Relaxed structures: MgZnSi2O6

In MgZnSi2O6, a fraction x of the Si atoms was replaced by Ge. Every composition used one cell of 10 atoms with 2 of these sites, and the atoms and the lattice relaxed.

MgZnSiGeO6 (R3), relaxed in PBE (VASP):
{"group": "R3", "cell": {"a": 4.919, "c": 13.927}, "sites": [["Ge", "3a", 0, 0, 0.842], ["Mg", "3a", 0, 0, 0.3613], ["O", "9b", 0.039, 0.7023, 0.7605], ["O", "9b", 0.0549, 0.3611, 0.9095], ["Si", "3a", 0, 0, 0.1576], ["Zn", "3a", 0, 0, 0.6293]]}

MgZnGe2O6 (R3), relaxed in PBE (VASP):
{"group": "R3", "cell": {"a": 5.025, "c": 14.016}, "sites": [["Ge", "3a", 0, 0, 0.156], ["Ge", "3a", 0, 0, 0.8459], ["Mg", "3a", 0, 0, 0.6409], ["O", "9b", 0.0167, 0.3816, 0.421], ["O", "9b", 0.0378, 0.6881, 0.9081], ["Zn", "3a", 0, 0, 0.3696]]}
